Relaxed structures: BaLaZnNbO6

One point defect at a time was put into BaLaZnNbO6: O vacancy (site 1 of 6); O vacancy (site 2 of 6); O vacancy (site 5 of 6). The perfect cell has 40 atoms. Its lattice was held, and the atoms relaxed.

BaLaZnNbO6 (P1), relaxed in HSE06:
40
Lattice="0.0027 -6.6106 4.6717 5.765 3.3042 4.6842 -8.5253 4.9497 -0.0069" pbc="T T T"
Ba 0.003 -0.002 0.004
O -4.333 2.194 0.26
Nb -5.664 3.291 1.175
O -1.296 -1.052 2.268
O -3.966 -0.404 2.26
La -8.511 1.735 2.27
La -2.807 1.739 2.276
O -4.119 3.902 2.268
O -6.788 4.55 2.26
O -6.059 1.797 2.464
O -0.356 1.801 2.471
Zn -5.666 0.011 3.497
Zn 0.037 0.015 3.504
Zn -2.785 4.969 3.504
O -5.511 -1.96 4.454
O 0.193 -1.956 4.46
O -2.629 2.997 4.46
O 3.074 3.001 4.467
Ba -2.817 -1.659 4.675
Ba 2.887 -1.655 4.682
Ba 0.064 3.299 4.681
O 1.373 -4.413 4.938
O -1.521 -4.089 4.911
O -1.449 0.541 4.938
O 4.254 0.545 4.945
O -4.343 0.865 4.911
O 1.36 0.868 4.918
O -1.462 5.822 4.917
Nb 0.042 -3.316 5.854
Nb -2.78 1.638 5.853
Nb 2.923 1.642 5.86
O 1.587 -2.705 6.946
O -1.082 -2.057 6.938
La -5.627 0.082 6.948
O -1.235 2.248 6.946
O -3.904 2.897 6.938
La 0.076 0.086 6.954
O -3.175 0.144 7.142
O 2.528 0.148 7.149
Zn 2.921 -1.638 8.182

BaLaZnNbO6 (P1), relaxed in r2SCAN+rVV10:
40
Lattice="-0.0005 -6.5707 4.6383 5.7824 3.3141 4.689 -8.5127 4.9096 -0.0154" pbc="T T T"
Ba 0.002 0 0.01
O -4.29 2.184 0.261
Nb -5.654 3.268 1.168
O -4 -0.416 2.235
O -6.81 4.51 2.24
O -1.319 -1.004 2.269
La -8.501 1.69 2.265
La -2.799 1.706 2.286
O -4.129 3.922 2.274
O -6.043 1.768 2.448
O -0.341 1.784 2.468
Zn -5.655 -0.003 3.478
Zn 0.047 0.013 3.499
Zn -2.764 4.939 3.504
O -5.505 -1.932 4.403
O 0.197 -1.916 4.424
O -2.614 3.01 4.429
O 3.088 3.027 4.449
Ba -2.809 -1.645 4.653
Ba 2.893 -1.629 4.674
Ba 0.083 3.297 4.679
O -1.491 -4.073 4.839
O -4.301 0.853 4.844
O 1.412 -4.371 4.92
O -1.399 0.555 4.925
O 4.303 0.572 4.945
O 1.401 0.87 4.865
O -1.41 5.796 4.869
Nb 0.048 -3.287 5.827
Nb -2.763 1.639 5.832
Nb 2.939 1.656 5.852
O 1.572 -2.633 6.933
O -1.109 -2.044 6.899
La -5.61 0.061 6.929
La 0.092 0.078 6.949
O -1.238 2.293 6.937
O -3.919 2.882 6.904
O -3.152 0.139 7.111
O 2.55 0.156 7.132
Zn 2.938 -1.615 8.162

A neutral O vacancy (site 1 of 6) in BaLaZnNbO6 (P1), 40-atom cell, relaxed in HSE06:
39
Lattice="0.0027 -6.6106 4.6717 5.765 3.3042 4.6842 -8.5253 4.9497 -0.0069" pbc="T T T"
Ba -8.499 4.874 0.049
O -4.341 2.255 0.257
Nb -5.663 3.323 1.161
O -0.555 1.696 2.199
O -4.185 4.147 2.167
O -1.256 -1.263 2.288
O -3.96 -0.45 2.347
La -2.953 1.717 2.29
O -6.848 4.553 2.255
La -8.327 1.652 2.45
O -5.814 1.861 2.534
La -5.427 6.535 2.569
Zn -5.669 -0.019 3.54
Zn 0.016 0.005 3.466
Zn -2.727 4.923 3.536
O -5.652 -1.999 4.347
O -2.771 2.979 4.356
O 1.072 -4.341 4.503
O 0.182 -1.846 4.604
O 3.087 3.117 4.632
Ba 0.108 3.329 4.606
Ba -2.864 -1.589 4.656
O 4.109 0.644 4.676
Ba 2.902 -1.67 4.804
O -1.505 0.605 4.759
O 1.322 0.969 4.846
O -1.48 5.705 5.042
O -4.423 0.772 5.078
Nb -2.786 1.664 5.835
Nb 0.074 -3.35 5.858
Nb 2.937 1.632 5.906
La 0.012 0.122 6.819
O -1.19 2.356 6.759
O 1.598 -3.095 6.878
O -1.09 -2.146 6.934
O -3.858 2.894 6.902
O 2.448 0.084 7.052
O -2.887 0.166 7.15
Zn 3.382 -1.286 8.566

A neutral O vacancy (site 1 of 6) in BaLaZnNbO6 (P1), 40-atom cell, relaxed in PBEsol:
39
Lattice="-0.001 -6.5666 4.6366 5.7606 3.3031 4.674 -8.488 4.9061 -0.0152" pbc="T T T"
Ba -8.464 4.825 0.044
O -4.302 2.221 0.241
Nb -5.634 3.296 1.148
O -0.557 1.673 2.191
O -4.152 4.129 2.154
O -6.818 4.531 2.237
O -1.243 -1.251 2.283
O -3.96 -0.444 2.333
La -2.942 1.703 2.275
La -8.299 1.624 2.413
O -5.783 1.839 2.524
La -5.39 6.493 2.562
Zn 0.022 0.011 3.443
Zn -5.647 -0.025 3.514
Zn -2.701 4.895 3.519
O -5.627 -1.988 4.282
O -2.754 2.975 4.318
O 1.067 -4.322 4.46
O 0.19 -1.818 4.563
Ba -2.851 -1.579 4.62
O 3.1 3.138 4.608
Ba 0.12 3.321 4.583
O -1.482 0.601 4.725
O 4.124 0.646 4.664
Ba 2.895 -1.646 4.784
O 1.331 0.972 4.812
O -4.411 0.759 5.045
O -1.455 5.668 5.012
Nb 0.077 -3.324 5.818
Nb -2.767 1.659 5.804
Nb 2.939 1.639 5.887
O -1.169 2.368 6.722
O 1.613 -3.07 6.845
La 0.024 0.126 6.783
O -1.088 -2.116 6.892
O -3.852 2.892 6.875
O 2.45 0.086 7.035
O -2.862 0.161 7.118
Zn 3.407 -1.263 8.547

A neutral O vacancy (site 1 of 6) in BaLaZnNbO6 (P1), 40-atom cell, relaxed in r2SCAN:
39
Lattice="0.0013 -6.6043 4.6651 5.7893 3.3166 4.6978 -8.5414 4.94 -0.0114" pbc="T T T"
Ba -8.514 4.863 0.038
O -4.337 2.257 0.226
Nb -5.667 3.313 1.158
O -0.535 1.689 2.213
O -4.185 4.131 2.185
O -1.262 -1.236 2.291
O -3.988 -0.456 2.341
La -2.944 1.708 2.306
O -6.865 4.539 2.263
La -8.36 1.642 2.423
O -5.827 1.834 2.515
La -5.442 6.541 2.559
Zn -5.681 -0.021 3.534
Zn 0.023 0.008 3.471
Zn -2.727 4.925 3.539
O -5.656 -1.976 4.343
O -2.766 3.008 4.371
O 1.092 -4.33 4.5
O 0.17 -1.83 4.592
O 3.097 3.142 4.631
Ba 0.116 3.333 4.62
Ba -2.862 -1.59 4.658
O -1.497 0.622 4.742
O 4.151 0.659 4.692
Ba 2.909 -1.656 4.796
O 1.34 0.96 4.846
O -1.465 5.713 5.024
O -4.429 0.779 5.054
Nb -2.784 1.666 5.84
Nb 0.078 -3.34 5.854
Nb 2.954 1.646 5.915
La 0.034 0.117 6.847
O -1.188 2.36 6.782
O 1.61 -3.057 6.883
O -1.105 -2.143 6.934
O -3.879 2.887 6.923
O 2.481 0.085 7.071
O -2.894 0.15 7.142
Zn 3.405 -1.283 8.586

A neutral O vacancy (site 1 of 6) in BaLaZnNbO6 (P1), 40-atom cell, relaxed in r2SCAN+rVV10:
39
Lattice="-0.0005 -6.5707 4.6383 5.7824 3.3141 4.689 -8.5127 4.9096 -0.0154" pbc="T T T"
Ba -8.486 4.834 0.032
O -4.318 2.243 0.203
Nb -5.643 3.292 1.15
O -0.517 1.68 2.216
O -4.164 4.1 2.18
O -6.838 4.514 2.25
O -1.258 -1.221 2.28
O -3.983 -0.457 2.324
La -2.925 1.698 2.302
La -8.344 1.625 2.393
O -5.805 1.813 2.494
La -5.427 6.518 2.544
Zn -5.661 -0.023 3.513
Zn 0.029 0.013 3.456
Zn -2.714 4.907 3.527
O -5.632 -1.962 4.312
O -2.748 3.008 4.361
O 1.099 -4.305 4.481
O 0.17 -1.808 4.566
Ba -2.846 -1.583 4.636
O 3.099 3.15 4.615
Ba 0.123 3.323 4.608
O -1.485 0.627 4.721
O 4.157 0.664 4.684
Ba 2.9 -1.638 4.771
O 1.351 0.96 4.823
O -4.411 0.778 5.024
O -1.446 5.696 4.998
Nb 0.079 -3.318 5.823
Nb -2.769 1.663 5.818
Nb 2.953 1.649 5.895
La 0.047 0.111 6.834
O -1.183 2.359 6.766
O 1.609 -3.014 6.857
O -1.106 -2.129 6.903
O -3.875 2.874 6.903
O -2.883 0.147 7.111
O 2.491 0.09 7.05
Zn 3.398 -1.277 8.555

A neutral O vacancy (site 2 of 6) in BaLaZnNbO6 (P1), 40-atom cell, relaxed in HSE06:
39
Lattice="0.0027 -6.6106 4.6717 5.765 3.3042 4.6842 -8.5253 4.9497 -0.0069" pbc="T T T"
O -4.296 2.195 0.266
Nb -5.663 3.316 1.158
O -1.308 -1.028 2.243
O -3.999 -0.437 2.268
La -2.943 1.729 2.345
O -4.105 3.889 2.278
O -6.737 4.513 2.251
O -6.042 1.777 2.445
Zn -0.044 0.58 3.202
Zn -5.692 0.003 3.519
Zn -2.775 4.959 3.477
O 0.137 -2.144 4.413
O -5.454 -1.958 4.446
O 3.026 2.97 4.443
O -2.61 3.057 4.52
Ba -2.763 -1.664 4.671
Ba 2.838 -1.618 4.658
Ba 0.08 3.346 4.745
O -1.46 0.568 4.934
O 4.252 0.552 4.915
O -4.328 0.915 4.866
O -1.435 5.836 4.876
O 1.392 -4.507 5.029
O 1.351 0.821 4.989
O -1.502 -4.284 5.171
Nb 0.062 -3.32 5.839
Nb -2.777 1.646 5.851
Nb 2.924 1.649 5.864
O 1.574 -2.708 6.941
La -5.623 0.07 6.942
La 0.102 0.107 6.938
La -2.761 5.061 6.855
O -1.061 -2.139 6.966
O -1.227 2.224 6.972
O -3.9 2.896 6.992
O -3.168 0.119 7.109
O 2.603 0.131 7.184
Zn 2.925 -1.663 8.206
Ba -2.781 1.618 9.312

A neutral O vacancy (site 2 of 6) in BaLaZnNbO6 (P1), 40-atom cell, relaxed in PBEsol:
39
Lattice="-0.001 -6.5666 4.6366 5.7606 3.3031 4.674 -8.488 4.9061 -0.0152" pbc="T T T"
O -4.26 2.162 0.272
Nb -5.638 3.288 1.148
O -1.3 -0.992 2.236
O -4.002 -0.432 2.25
O -6.733 4.484 2.247
La -2.924 1.708 2.345
O -4.087 3.875 2.276
O -6.028 1.75 2.435
Zn -0.033 0.598 3.168
Zn -5.668 -0.007 3.493
Zn -2.747 4.927 3.464
O 0.14 -2.113 4.364
O -5.424 -1.939 4.394
O 3.035 2.975 4.406
O -2.574 3.048 4.471
Ba -2.749 -1.654 4.644
Ba 2.831 -1.595 4.638
Ba 0.096 3.333 4.725
O -4.303 0.906 4.814
O -1.409 5.803 4.84
O -1.419 0.557 4.898
O 4.268 0.554 4.904
O 1.358 0.823 4.943
O 1.401 -4.486 5.003
O -1.498 -4.27 5.135
Nb 0.066 -3.292 5.804
Nb -2.755 1.64 5.815
Nb 2.928 1.657 5.842
La -2.725 5.038 6.826
O 1.577 -2.669 6.909
O -1.062 -2.109 6.929
La -5.592 0.053 6.903
La 0.113 0.109 6.896
O -1.204 2.223 6.94
O -3.877 2.895 6.951
O -3.153 0.111 7.069
O 2.598 0.139 7.161
Zn 2.932 -1.641 8.17
Ba -2.753 1.615 9.257

A neutral O vacancy (site 2 of 6) in BaLaZnNbO6 (P1), 40-atom cell, relaxed in r2SCAN:
39
Lattice="0.0013 -6.6043 4.6651 5.7893 3.3166 4.6978 -8.5414 4.94 -0.0114" pbc="T T T"
O -4.29 2.198 0.259
Nb -5.674 3.31 1.158
O -1.315 -1 2.251
O -4.025 -0.445 2.269
O -4.122 3.903 2.289
O -6.779 4.5 2.257
La -2.938 1.719 2.351
O -6.049 1.76 2.445
Zn -0.036 0.587 3.195
Zn -5.699 -0.005 3.515
Zn -2.771 4.954 3.488
O 0.136 -2.111 4.411
O -5.474 -1.942 4.435
O 3.04 2.997 4.446
O -2.614 3.073 4.515
Ba -2.768 -1.661 4.673
Ba 2.852 -1.611 4.669
Ba 0.09 3.35 4.749
O -4.322 0.903 4.848
O -1.434 0.58 4.921
O 4.288 0.574 4.918
O -1.419 5.829 4.871
O 1.412 -4.488 5.018
O 1.369 0.825 4.976
O -1.499 -4.282 5.147
Nb 0.066 -3.31 5.837
Nb -2.773 1.649 5.851
Nb 2.942 1.663 5.875
La -5.624 0.054 6.95
La 0.112 0.1 6.942
La -2.75 5.056 6.876
O 1.572 -2.679 6.954
O -1.082 -2.145 6.973
O -1.226 2.246 6.981
O -3.917 2.891 6.994
O -3.154 0.107 7.106
O 2.628 0.131 7.19
Zn 2.943 -1.654 8.215
Ba -2.769 1.624 9.315

A neutral O vacancy (site 2 of 6) in BaLaZnNbO6 (P1), 40-atom cell, relaxed in r2SCAN+rVV10:
39
Lattice="-0.0005 -6.5707 4.6383 5.7824 3.3141 4.689 -8.5127 4.9096 -0.0154" pbc="T T T"
O -4.27 2.185 0.261
Nb -5.655 3.289 1.153
O -1.32 -0.971 2.243
O -6.783 4.469 2.248
O -4.023 -0.446 2.251
La -2.915 1.702 2.345
O -4.12 3.907 2.282
O -6.027 1.747 2.438
Zn -0.024 0.581 3.181
Zn -5.677 -0.011 3.495
Zn -2.754 4.93 3.483
O 0.137 -2.078 4.392
O -5.462 -1.93 4.403
O 3.042 2.997 4.425
O -2.602 3.061 4.482
Ba -2.758 -1.651 4.652
Ba 2.851 -1.598 4.657
Ba 0.098 3.339 4.731
O -4.297 0.891 4.82
O -1.409 0.582 4.893
O 4.294 0.584 4.91
O 1.381 0.826 4.942
O -1.397 5.802 4.85
O 1.417 -4.458 4.992
O -1.492 -4.257 5.101
Nb 0.07 -3.291 5.813
Nb -2.755 1.645 5.826
Nb 2.941 1.666 5.857
O 1.566 -2.644 6.927
O -1.086 -2.134 6.942
La -5.597 0.04 6.923
La 0.117 0.094 6.915
La -2.724 5.04 6.867
O -1.217 2.253 6.951
O -3.901 2.882 6.957
O -3.128 0.107 7.075
O 2.629 0.141 7.165
Zn 2.948 -1.637 8.187
Ba -2.746 1.623 9.276

A neutral O vacancy (site 5 of 6) in BaLaZnNbO6 (P1), 40-atom cell, relaxed in HSE06:
39
Lattice="0.0027 -6.6106 4.6717 5.765 3.3042 4.6842 -8.5253 4.9497 -0.0069" pbc="T T T"
O -4.211 2.252 0.426
Nb -5.634 3.234 1.156
O -1.506 -0.683 2.239
O -4.13 -0.49 2.194
La -2.622 1.472 2.349
O -4.54 4.407 2.272
O -0.189 1.843 2.533
O -5.967 1.911 2.545
Zn 0.504 -0.184 3.086
Zn -5.66 -0.031 3.513
Zn -2.786 4.941 3.523
O -2.755 2.941 4.325
O -5.685 -2.05 4.36
O 0.055 -2.082 4.369
O 2.957 2.939 4.37
Ba -2.772 -1.646 4.699
Ba 0.087 3.237 4.693
Ba -5.616 3.277 4.708
O -4.268 0.729 4.897
O 1.434 0.707 4.937
O -1.468 -4.266 4.966
O 4.355 0.6 5.048
O -1.407 5.685 4.955
O 1.483 -4.363 5.061
O -1.377 0.637 5.091
Nb 0.039 -3.335 5.874
Nb 2.913 1.604 5.879
Nb -2.784 1.654 5.851
O 1.361 -2.31 6.947
O -1.263 -2.125 6.87
La 0.119 -0.077 6.891
O -1.461 2.677 6.925
O -4.09 2.801 6.88
La -5.515 0.041 6.964
La -2.674 4.914 6.978
O -3.052 0.208 7.195
O 2.667 0.21 7.234
Zn 2.942 -1.659 8.205
Ba -2.761 1.64 9.307

A neutral O vacancy (site 5 of 6) in BaLaZnNbO6 (P1), 40-atom cell, relaxed in PBEsol:
39
Lattice="-0.001 -6.5666 4.6366 5.7606 3.3031 4.674 -8.488 4.9061 -0.0152" pbc="T T T"
O -4.166 2.216 0.442
Nb -5.61 3.209 1.145
O -1.482 -0.703 2.242
O -4.116 -0.475 2.175
La -2.599 1.455 2.341
O -4.529 4.393 2.278
O -0.182 1.81 2.521
O -5.961 1.884 2.541
Zn 0.525 -0.201 3.065
Zn -5.637 -0.037 3.485
Zn -2.772 4.912 3.51
O -5.658 -2.033 4.309
O 0.077 -2.021 4.342
O -2.728 2.935 4.279
O 2.981 2.959 4.357
Ba -2.765 -1.636 4.668
Ba 0.099 3.23 4.667
Ba -5.581 3.256 4.681
O -1.458 -4.219 4.904
O -4.252 0.725 4.856
O 1.445 0.722 4.866
O -1.387 5.66 4.925
O 1.487 -4.344 5.016
O -1.35 0.619 5.039
O 4.368 0.591 5.038
Nb 0.046 -3.303 5.836
Nb -2.764 1.648 5.814
Nb 2.917 1.609 5.852
O -1.255 -2.093 6.837
La 0.117 -0.055 6.841
O -4.053 2.814 6.843
O 1.379 -2.305 6.928
La -5.509 0.047 6.926
O -1.419 2.653 6.887
La -2.644 4.897 6.958
O -3.042 0.202 7.158
O 2.619 0.212 7.205
Zn 2.937 -1.627 8.169
Ba -2.733 1.641 9.254

A neutral O vacancy (site 5 of 6) in BaLaZnNbO6 (P1), 40-atom cell, relaxed in r2SCAN:
39
Lattice="0.0013 -6.6043 4.6651 5.7893 3.3166 4.6978 -8.5414 4.94 -0.0114" pbc="T T T"
O -4.2 2.247 0.422
Nb -5.643 3.229 1.153
O -4.145 -0.495 2.199
O -1.501 -0.703 2.257
O -4.546 4.401 2.289
La -2.63 1.472 2.361
O -0.185 1.818 2.523
O -5.98 1.887 2.541
Zn 0.512 -0.193 3.091
Zn -5.672 -0.033 3.509
Zn -2.788 4.942 3.533
O -2.751 2.963 4.327
O -5.69 -2.029 4.357
O 0.073 -2.028 4.383
O 2.986 2.975 4.389
Ba -2.785 -1.647 4.696
Ba 0.091 3.247 4.694
Ba -5.62 3.276 4.711
O -1.461 -4.238 4.926
O -4.273 0.737 4.881
O 1.452 0.729 4.903
O -1.396 5.698 4.948
O 1.494 -4.351 5.038
O -1.366 0.643 5.065
O 4.387 0.611 5.051
Nb 0.044 -3.325 5.871
Nb 2.929 1.616 5.886
Nb -2.784 1.656 5.853
O -1.266 -2.124 6.886
La 0.111 -0.058 6.888
O -1.441 2.663 6.937
O -4.089 2.807 6.893
O 1.38 -2.323 6.968
La -5.541 0.043 6.973
La -2.676 4.923 7.004
O -3.046 0.193 7.189
O 2.661 0.2 7.231
Zn 2.952 -1.645 8.214
Ba -2.755 1.648 9.313

A neutral O vacancy (site 5 of 6) in BaLaZnNbO6 (P1), 40-atom cell, relaxed in r2SCAN+rVV10:
39
Lattice="-0.0005 -6.5707 4.6383 5.7824 3.3141 4.689 -8.5127 4.9096 -0.0154" pbc="T T T"
O -4.173 2.234 0.43
Nb -5.629 3.214 1.15
O -4.135 -0.496 2.184
O -1.491 -0.718 2.258
La -8.446 1.595 2.303
O -4.524 4.38 2.287
La -2.626 1.468 2.356
O -0.183 1.799 2.507
O -5.965 1.865 2.529
Zn 0.509 -0.197 3.088
Zn -5.655 -0.035 3.49
Zn -2.778 4.919 3.524
O -5.667 -2.014 4.329
O -2.734 2.959 4.306
O 0.091 -1.98 4.375
O 3 2.987 4.387
Ba -2.781 -1.641 4.672
Ba 0.095 3.244 4.676
Ba -5.596 3.261 4.692
O -4.251 0.736 4.848
O -1.442 -4.196 4.87
O 1.466 0.745 4.852
O -1.375 5.681 4.923
O 1.495 -4.325 5.005
O -1.349 0.643 5.024
O 4.389 0.615 5.04
Nb 0.047 -3.301 5.842
Nb -2.769 1.65 5.827
Nb 2.928 1.62 5.866
O 1.387 -2.323 6.949
O -1.259 -2.114 6.858
La -5.535 0.045 6.947
La 0.104 -0.044 6.858
O -1.42 2.643 6.91
O -4.065 2.801 6.862
O -3.023 0.189 7.156
O 2.637 0.2 7.199
Zn 2.945 -1.624 8.186
Ba -2.736 1.648 9.276
